Relaxed structures: MgLaPt2Al2

In MgLaPt2Al2, every Mg atom was replaced by Sc, Zn, Cd or In. Each began in the structure of MgLaPt2Al2, and the atoms and the lattice relaxed within its symmetry.

MgLaPt2Al2 (P-3m1), relaxed in LDA (VASP):
{"group": "P-3m1", "cell": {"a": 4.363, "c": 6.882}, "sites": [["Al", "2d", "1/3", "2/3", 0.6784], ["La", "1a", 0, 0, 0], ["Mg", "1b", 0, 0, 0.5], ["Pt", "2d", "1/3", "2/3", 0.2938]]}

MgLaPt2Al2 (P-3m1), relaxed in r2SCAN+SOC (our DFT code):
{"group": "P-3m1", "cell": {"a": 4.377, "c": 7.134}, "sites": [["Al", "2d", "1/3", "2/3", 0.673], ["La", "1a", 0, 0, 0], ["Mg", "1b", 0, 0, 0.5], ["Pt", "2d", "1/3", "2/3", 0.2968]]}

MgLaPt2Al2 (P-3m1), relaxed in mBEEF (VASP):
{"group": "P-3m1", "cell": {"a": 4.353, "c": 7.118}, "sites": [["Al", "2d", "1/3", "2/3", 0.6712], ["La", "1a", 0, 0, 0], ["Mg", "1b", 0, 0, 0.5], ["Pt", "2d", "1/3", "2/3", 0.2981]]}

ScLaPt2Al2 (P-3m1), relaxed in PBEsol (our DFT code):
{"group": "P-3m1", "cell": {"a": 4.44, "c": 6.919}, "sites": [["Al", "2d", "1/3", "2/3", 0.6912], ["La", "1a", 0, 0, 0], ["Pt", "2d", "1/3", "2/3", 0.2974], ["Sc", "1b", 0, 0, 0.5]]}

ScLaPt2Al2 (P-3m1), relaxed in LDA (VASP):
{"group": "P-3m1", "cell": {"a": 4.412, "c": 6.85}, "sites": [["Al", "2d", "1/3", "2/3", 0.691], ["La", "1a", 0, 0, 0], ["Pt", "2d", "1/3", "2/3", 0.2967], ["Sc", "1b", 0, 0, 0.5]]}

ScLaPt2Al2 (P-3m1), relaxed in r2SCAN+SOC (our DFT code):
{"group": "P-3m1", "cell": {"a": 4.441, "c": 7.097}, "sites": [["Al", "2d", "1/3", "2/3", 0.6869], ["La", "1a", 0, 0, 0], ["Pt", "2d", "1/3", "2/3", 0.2992], ["Sc", "1b", 0, 0, 0.5]]}

ScLaPt2Al2 (P-3m1), relaxed in mBEEF (VASP):
{"group": "P-3m1", "cell": {"a": 4.431, "c": 7.044}, "sites": [["Al", "2d", "1/3", "2/3", 0.6867], ["La", "1a", 0, 0, 0], ["Pt", "2d", "1/3", "2/3", 0.3003], ["Sc", "1b", 0, 0, 0.5]]}

ScLaPt2Al2 (P-3m1), relaxed in HSE06 (our DFT code):
{"group": "P-3m1", "cell": {"a": 4.468, "c": 6.991}, "sites": [["Al", "2d", "1/3", "2/3", 0.6894], ["La", "1a", 0, 0, 0], ["Pt", "2d", "1/3", "2/3", 0.2989], ["Sc", "1b", 0, 0, 0.5]]}

ZnLaPt2Al2 (P-3m1), relaxed in PBEsol (our DFT code):
{"group": "P-3m1", "cell": {"a": 4.311, "c": 6.921}, "sites": [["Al", "2d", "1/3", "2/3", 0.6662], ["La", "1a", 0, 0, 0], ["Pt", "2d", "1/3", "2/3", 0.2918], ["Zn", "1b", 0, 0, 0.5]]}

ZnLaPt2Al2 (P-3m1), relaxed in LDA (VASP):
{"group": "P-3m1", "cell": {"a": 4.285, "c": 6.863}, "sites": [["Al", "2d", "1/3", "2/3", 0.6657], ["La", "1a", 0, 0, 0], ["Pt", "2d", "1/3", "2/3", 0.2908], ["Zn", "1b", 0, 0, 0.5]]}

ZnLaPt2Al2 (P-3m1), relaxed in r2SCAN+SOC (our DFT code):
{"group": "P-3m1", "cell": {"a": 4.305, "c": 7.084}, "sites": [["Al", "2d", "1/3", "2/3", 0.6613], ["La", "1a", 0, 0, 0], ["Pt", "2d", "1/3", "2/3", 0.2943], ["Zn", "1b", 0, 0, 0.5]]}

ZnLaPt2Al2 (P-3m1), relaxed in mBEEF (VASP):
{"group": "P-3m1", "cell": {"a": 4.292, "c": 7.023}, "sites": [["Al", "2d", "1/3", "2/3", 0.6592], ["La", "1a", 0, 0, 0], ["Pt", "2d", "1/3", "2/3", 0.2927], ["Zn", "1b", 0, 0, 0.5]]}

ZnLaPt2Al2 (P-3m1), relaxed in HSE06 (our DFT code):
{"group": "P-3m1", "cell": {"a": 4.326, "c": 7.052}, "sites": [["Al", "2d", "1/3", "2/3", 0.6668], ["La", "1a", 0, 0, 0], ["Pt", "2d", "1/3", "2/3", 0.2957], ["Zn", "1b", 0, 0, 0.5]]}

CdLaPt2Al2 (P-3m1), relaxed in PBEsol (our DFT code):
{"group": "P-3m1", "cell": {"a": 4.391, "c": 6.985}, "sites": [["Al", "2d", "1/3", "2/3", 0.6785], ["Cd", "1b", 0, 0, 0.5], ["La", "1a", 0, 0, 0], ["Pt", "2d", "1/3", "2/3", 0.2888]]}

CdLaPt2Al2 (P-3m1), relaxed in LDA (VASP):
{"group": "P-3m1", "cell": {"a": 4.366, "c": 6.923}, "sites": [["Al", "2d", "1/3", "2/3", 0.678], ["Cd", "1b", 0, 0, 0.5], ["La", "1a", 0, 0, 0], ["Pt", "2d", "1/3", "2/3", 0.2875]]}

CdLaPt2Al2 (P-3m1), relaxed in r2SCAN+SOC (our DFT code):
{"group": "P-3m1", "cell": {"a": 4.386, "c": 7.172}, "sites": [["Al", "2d", "1/3", "2/3", 0.6744], ["Cd", "1b", 0, 0, 0.5], ["La", "1a", 0, 0, 0], ["Pt", "2d", "1/3", "2/3", 0.2916]]}

CdLaPt2Al2 (P-3m1), relaxed in mBEEF (VASP):
{"group": "P-3m1", "cell": {"a": 4.362, "c": 7.145}, "sites": [["Al", "2d", "1/3", "2/3", 0.6704], ["Cd", "1b", 0, 0, 0.5], ["La", "1a", 0, 0, 0], ["Pt", "2d", "1/3", "2/3", 0.2902]]}

CdLaPt2Al2 (P-3m1), relaxed in HSE06 (our DFT code):
{"group": "P-3m1", "cell": {"a": 4.398, "c": 7.138}, "sites": [["Al", "2d", "1/3", "2/3", 0.6781], ["Cd", "1b", 0, 0, 0.5], ["La", "1a", 0, 0, 0], ["Pt", "2d", "1/3", "2/3", 0.2913]]}

InLaPt2Al2 (P-3m1), relaxed in PBEsol (our DFT code):
{"group": "P-3m1", "cell": {"a": 4.405, "c": 7.028}, "sites": [["Al", "2d", "1/3", "2/3", 0.6934], ["In", "1b", 0, 0, 0.5], ["La", "1a", 0, 0, 0], ["Pt", "2d", "1/3", "2/3", 0.2934]]}

InLaPt2Al2 (P-3m1), relaxed in LDA (VASP):
{"group": "P-3m1", "cell": {"a": 4.379, "c": 6.971}, "sites": [["Al", "2d", "1/3", "2/3", 0.693], ["In", "1b", 0, 0, 0.5], ["La", "1a", 0, 0, 0], ["Pt", "2d", "1/3", "2/3", 0.2925]]}

InLaPt2Al2 (P-3m1), relaxed in r2SCAN+SOC (our DFT code):
{"group": "P-3m1", "cell": {"a": 4.402, "c": 7.204}, "sites": [["Al", "2d", "1/3", "2/3", 0.6888], ["In", "1b", 0, 0, 0.5], ["La", "1a", 0, 0, 0], ["Pt", "2d", "1/3", "2/3", 0.2958]]}

InLaPt2Al2 (P-3m1), relaxed in mBEEF (VASP):
{"group": "P-3m1", "cell": {"a": 4.385, "c": 7.138}, "sites": [["Al", "2d", "1/3", "2/3", 0.6847], ["In", "1b", 0, 0, 0.5], ["La", "1a", 0, 0, 0], ["Pt", "2d", "1/3", "2/3", 0.2954]]}

InLaPt2Al2 (P-3m1), relaxed in HSE06 (our DFT code):
{"group": "P-3m1", "cell": {"a": 4.4, "c": 7.226}, "sites": [["Al", "2d", "1/3", "2/3", 0.6943], ["In", "1b", 0, 0, 0.5], ["La", "1a", 0, 0, 0], ["Pt", "2d", "1/3", "2/3", 0.2996]]}

InLaPt2Al2 (P-3m1), relaxed in rev-vdW-DF2 (CP2K):
{"group": "P-3m1", "cell": {"a": 4.436, "c": 7.161}, "sites": [["Al", "2d", "1/3", "2/3", 0.6961], ["In", "1b", 0, 0, 0.5], ["La", "1a", 0, 0, 0], ["Pt", "2d", "1/3", "2/3", 0.2936]]}

ZnLaPt2Al2 (P-3m1), held on the lattice of MgLaPt2Al2, relaxed in r2SCAN (our DFT code):
{"group": "P-3m1", "cell": {"a": 4.378, "c": 7.164}, "sites": [["Al", "2d", "1/3", "2/3", 0.6611], ["La", "1a", 0, 0, 0], ["Pt", "2d", "1/3", "2/3", 0.2971], ["Zn", "1b", 0, 0, 0.5]]}

ZnLaPt2Al2 (P-3m1), held on the lattice of MgLaPt2Al2, relaxed in PBEsol (our DFT code):
{"group": "P-3m1", "cell": {"a": 4.391, "c": 6.939}, "sites": [["Al", "2d", "1/3", "2/3", "2/3"], ["La", "1a", 0, 0, 0], ["Pt", "2d", "1/3", "2/3", 0.2939], ["Zn", "1b", 0, 0, 0.5]]}

ZnLaPt2Al2 (P-3m1), held on the lattice of MgLaPt2Al2, relaxed in LDA (VASP):
{"group": "P-3m1", "cell": {"a": 4.363, "c": 6.88}, "sites": [["Al", "2d", "1/3", "2/3", 0.6663], ["La", "1a", 0, 0, 0], ["Pt", "2d", "1/3", "2/3", 0.2928], ["Zn", "1b", 0, 0, 0.5]]}

ZnLaPt2Al2 (P-3m1), held on the lattice of MgLaPt2Al2, relaxed in r2SCAN+SOC (our DFT code):
{"group": "P-3m1", "cell": {"a": 4.377, "c": 7.133}, "sites": [["Al", "2d", "1/3", "2/3", 0.6612], ["La", "1a", 0, 0, 0], ["Pt", "2d", "1/3", "2/3", 0.2966], ["Zn", "1b", 0, 0, 0.5]]}

ZnLaPt2Al2 (P-3m1), held on the lattice of MgLaPt2Al2, relaxed in mBEEF (VASP):
{"group": "P-3m1", "cell": {"a": 4.352, "c": 7.118}, "sites": [["Al", "2d", "1/3", "2/3", 0.6582], ["La", "1a", 0, 0, 0], ["Pt", "2d", "1/3", "2/3", 0.2955], ["Zn", "1b", 0, 0, 0.5]]}

ZnLaPt2Al2 (P-3m1), held on the lattice of MgLaPt2Al2, relaxed in HSE06 (our DFT code):
{"group": "P-3m1", "cell": {"a": 4.408, "c": 7.02}, "sites": [["Al", "2d", "1/3", "2/3", 0.6663], ["La", "1a", 0, 0, 0], ["Pt", "2d", "1/3", "2/3", 0.2963], ["Zn", "1b", 0, 0, 0.5]]}
